Relaxed structures: HfRh3

Biaxial strain was applied to HfRh3 in the (001) plane. Positive strain is tensile. The atoms and the rest of the lattice relaxed, so that the only stress is the imposed one.

HfRh3 (Pm-3m), relaxed in AM05 (VASP):
{"group": "Pm-3m", "cell": {"a": 3.881}, "sites": [["Hf", "1a", 0, 0, 0], ["Rh", "3c", 0, 0.5, 0.5]]}

HfRh3 (Pm-3m), relaxed in r2SCAN+SOC (our DFT code):
{"group": "Pm-3m", "cell": {"a": 3.915}, "sites": [["Hf", "1a", 0, 0, 0], ["Rh", "3c", 0, 0.5, 0.5]]}

HfRh3 (Pm-3m), relaxed in rev-vdW-DF2 (CP2K):
{"group": "Pm-3m", "cell": {"a": 3.93}, "sites": [["Hf", "1a", 0, 0, 0], ["Rh", "3c", 0, 0.5, 0.5]]}

HfRh3 (Pm-3m), -1.2% biaxial strain in the (001) plane, relaxed in r2SCAN (our DFT code):
{"group": "P4/mmm", "cell": {"a": 3.868, "c": 3.963}, "sites": [["Hf", "1a", 0, 0, 0], ["Rh", "1c", 0.5, 0.5, 0], ["Rh", "2e", 0, 0.5, 0.5]]}

HfRh3 (Pm-3m), -1.2% biaxial strain in the (001) plane, relaxed in AM05 (VASP):
{"group": "P4/mmm", "cell": {"a": 3.834, "c": 3.929}, "sites": [["Hf", "1a", 0, 0, 0], ["Rh", "1c", 0.5, 0.5, 0], ["Rh", "2e", 0, 0.5, 0.5]]}

HfRh3 (Pm-3m), -1.2% biaxial strain in the (001) plane, relaxed in r2SCAN+SOC (our DFT code):
{"group": "P4/mmm", "cell": {"a": 3.868, "c": 3.963}, "sites": [["Hf", "1a", 0, 0, 0], ["Rh", "1c", 0.5, 0.5, 0], ["Rh", "2e", 0, 0.5, 0.5]]}

HfRh3 (Pm-3m), -1.2% biaxial strain in the (001) plane, relaxed in rev-vdW-DF2 (CP2K):
{"group": "P4/mmm", "cell": {"a": 3.883, "c": 3.98}, "sites": [["Hf", "1a", 0, 0, 0], ["Rh", "1c", 0.5, 0.5, 0], ["Rh", "2e", 0, 0.5, 0.5]]}

HfRh3 (Pm-3m), -2.4% biaxial strain in the (001) plane, relaxed in r2SCAN (our DFT code):
{"group": "P4/mmm", "cell": {"a": 3.821, "c": 4.013}, "sites": [["Hf", "1a", 0, 0, 0], ["Rh", "1c", 0.5, 0.5, 0], ["Rh", "2e", 0, 0.5, 0.5]]}

HfRh3 (Pm-3m), -2.4% biaxial strain in the (001) plane, relaxed in AM05 (VASP):
{"group": "P4/mmm", "cell": {"a": 3.788, "c": 3.98}, "sites": [["Hf", "1a", 0, 0, 0], ["Rh", "1c", 0.5, 0.5, 0], ["Rh", "2e", 0, 0.5, 0.5]]}

HfRh3 (Pm-3m), -2.4% biaxial strain in the (001) plane, relaxed in r2SCAN+SOC (our DFT code):
{"group": "P4/mmm", "cell": {"a": 3.821, "c": 4.013}, "sites": [["Hf", "1a", 0, 0, 0], ["Rh", "1c", 0.5, 0.5, 0], ["Rh", "2e", 0, 0.5, 0.5]]}

HfRh3 (Pm-3m), -2.4% biaxial strain in the (001) plane, relaxed in rev-vdW-DF2 (CP2K):
{"group": "P4/mmm", "cell": {"a": 3.836, "c": 4.032}, "sites": [["Hf", "1a", 0, 0, 0], ["Rh", "1c", 0.5, 0.5, 0], ["Rh", "2e", 0, 0.5, 0.5]]}

HfRh3 (Pm-3m), -3.6% biaxial strain in the (001) plane, relaxed in r2SCAN (our DFT code):
{"group": "P4/mmm", "cell": {"a": 3.774, "c": 4.065}, "sites": [["Hf", "1a", 0, 0, 0], ["Rh", "1c", 0.5, 0.5, 0], ["Rh", "2e", 0, 0.5, 0.5]]}

HfRh3 (Pm-3m), -3.6% biaxial strain in the (001) plane, relaxed in AM05 (VASP):
{"group": "P4/mmm", "cell": {"a": 3.741, "c": 4.032}, "sites": [["Hf", "1a", 0, 0, 0], ["Rh", "1c", 0.5, 0.5, 0], ["Rh", "2e", 0, 0.5, 0.5]]}

HfRh3 (Pm-3m), -3.6% biaxial strain in the (001) plane, relaxed in r2SCAN+SOC (our DFT code):
{"group": "P4/mmm", "cell": {"a": 3.774, "c": 4.066}, "sites": [["Hf", "1a", 0, 0, 0], ["Rh", "1c", 0.5, 0.5, 0], ["Rh", "2e", 0, 0.5, 0.5]]}

HfRh3 (Pm-3m), -3.6% biaxial strain in the (001) plane, relaxed in rev-vdW-DF2 (CP2K):
{"group": "P4/mmm", "cell": {"a": 3.788, "c": 4.084}, "sites": [["Hf", "1a", 0, 0, 0], ["Rh", "1c", 0.5, 0.5, 0], ["Rh", "2e", 0, 0.5, 0.5]]}

HfRh3 (Pm-3m), -3.6% biaxial strain in the (001) plane, other dimensions held, relaxed in r2SCAN (our DFT code):
{"group": "P4/mmm", "cell": {"a": 3.774, "c": 3.915}, "sites": [["Hf", "1a", 0, 0, 0], ["Rh", "1c", 0.5, 0.5, 0], ["Rh", "2e", 0, 0.5, 0.5]]}

HfRh3 (Pm-3m), -3.6% biaxial strain in the (001) plane, other dimensions held, relaxed in AM05 (VASP):
{"group": "P4/mmm", "cell": {"a": 3.741, "c": 3.881}, "sites": [["Hf", "1a", 0, 0, 0], ["Rh", "1c", 0.5, 0.5, 0], ["Rh", "2e", 0, 0.5, 0.5]]}

HfRh3 (Pm-3m), -3.6% biaxial strain in the (001) plane, other dimensions held, relaxed in r2SCAN+SOC (our DFT code):
{"group": "P4/mmm", "cell": {"a": 3.774, "c": 3.914}, "sites": [["Hf", "1a", 0, 0, 0], ["Rh", "1c", 0.5, 0.5, 0], ["Rh", "2e", 0, 0.5, 0.5]]}

HfRh3 (Pm-3m), -3.6% biaxial strain in the (001) plane, other dimensions held, relaxed in rev-vdW-DF2 (CP2K):
{"group": "P4/mmm", "cell": {"a": 3.788, "c": 3.93}, "sites": [["Hf", "1a", 0, 0, 0], ["Rh", "1c", 0.5, 0.5, 0], ["Rh", "2e", 0, 0.5, 0.5]]}
